Relaxed structures: Be2GeSiAs4

The Be and Si atoms of Be2GeSiAs4 were arranged in different patterns on the sites that they share. All patterns used one cell of 16 atoms with 6 of these sites, and the atoms and the lattice relaxed.

Be2GeSiAs4 (I-4), relaxed in HSE06 (VASP):
{"group": "I-4", "cell": {"a": 5.357, "c": 10.725}, "sites": [["As", "8g", 0.2268, 0.7559, 0.8727], ["Be", "2a", 0, 0, 0], ["Be", "2d", 0, 0.5, 0.75], ["Ge", "2b", 0, 0, 0.5], ["Si", "2c", 0, 0.5, 0.25]]}

Be2GeSiAs4 (Fmm2), relaxed in HSE06 (VASP):
{"group": "Fmm2", "cell": {"a": 7.588, "b": 7.588, "c": 10.677}, "sites": [["As", "8c", 0, 0.2442, 0.1374], ["As", "8d", 0.2442, 0, 0.8625], ["Be", "8b", 0.25, 0.25, 0.25], ["Ge", "4a", 0, 0, 0.5], ["Si", "4a", 0, 0, 0]]}

Be2GeSiAs4 (Fmm2), relaxed in PBEsol (GPAW):
{"group": "Fmm2", "cell": {"a": 7.607, "b": 7.608, "c": 10.655}, "sites": [["As", "8c", 0, 0.2441, 0.1388], ["As", "8d", 0.2441, 0, 0.8612], ["Be", "8b", 0.25, 0.25, 0.25], ["Ge", "4a", 0, 0, 0.5], ["Si", "4a", 0, 0, 0]]}

Be2GeSiAs4 (Fmm2), relaxed in r2SCAN (VASP):
{"group": "Fmm2", "cell": {"a": 7.61, "b": 7.61, "c": 10.697}, "sites": [["As", "8c", 0, 0.2441, 0.1374], ["As", "8d", 0.2441, 0, 0.8626], ["Be", "8b", 0.25, 0.25, 0.25], ["Ge", "4a", 0, 0, 0.5], ["Si", "4a", 0, 0, 0]]}

Be2GeSiAs4 (Ama2), relaxed in PBEsol (GPAW):
{"group": "Ama2", "cell": {"a": 7.59, "b": 7.574, "c": 10.737}, "sites": [["As", "4b", 0.25, 0.0137, 0.6322], ["As", "4b", 0.25, 0.4817, 0.6123], ["As", "8c", 0.0152, 0.2355, 0.8773], ["Be", "4a", 0, 0, 0.0074], ["Be", "4b", 0.25, 0.2656, 0.7503], ["Ge", "4b", 0.25, 0.2299, 0.2494], ["Si", "4a", 0, 0, 0.4938]]}

Be2GeSiAs4 (Ama2), relaxed in r2SCAN (VASP):
{"group": "Ama2", "cell": {"a": 7.598, "b": 7.597, "c": 10.757}, "sites": [["As", "4b", 0.25, 0.0122, 0.6309], ["As", "4b", 0.25, 0.4834, 0.6137], ["As", "8c", 0.0138, 0.2373, 0.8774], ["Be", "4a", 0, 0, 0.0077], ["Be", "4b", 0.25, 0.2656, 0.7502], ["Ge", "4b", 0.25, 0.2307, 0.2492], ["Si", "4a", 0, 0, 0.4935]]}

Be2GeSiAs4 (P1), relaxed in PBEsol (GPAW):
16
Lattice="-2.6842 2.6848 -5.3496 2.6877 -2.6883 -5.353 -5.3731 -5.3742 0" pbc="T T T"
Be -2.677 -5.433 -7.946
As -4.023 -4.001 -6.835
As -1.413 -1.289 -6.771
Be -2.712 -7.993 -5.36
Si -2.666 -2.756 -5.346
Ge -5.28 -5.394 -5.244
As -6.752 -3.864 -4.011
As -4.087 -1.412 -3.952
As -3.904 -6.822 -3.894
As -1.364 -4.034 -3.852
Be -0.018 -2.63 -2.762
Be -2.746 -5.361 -2.667
Si -2.618 -0.008 -2.685
As -4.122 -4.151 -1.431
As -1.18 -1.316 -1.355
Ge -2.776 -2.673 -0.108

Be2GeSiAs4 (P1), relaxed in r2SCAN (VASP):
16
Lattice="-2.6908 2.6919 -5.3654 2.6905 -2.6907 -5.3646 -5.3801 -5.3814 0.0005" pbc="T T T"
Be -2.682 -5.442 -7.961
As -4.028 -4.002 -6.835
As -1.41 -1.297 -6.785
Be -2.715 -8.002 -5.369
Si -2.67 -2.754 -5.361
Ge -5.291 -5.399 -5.261
As -6.762 -3.888 -4.017
As -4.084 -1.406 -3.97
As -3.922 -6.821 -3.914
As -1.368 -4.033 -3.879
Be -0.018 -2.63 -2.77
Be -2.753 -5.367 -2.673
Si -2.625 -0.008 -2.692
As -4.12 -4.145 -1.423
As -1.2 -1.317 -1.362
Ge -2.775 -2.678 -0.103
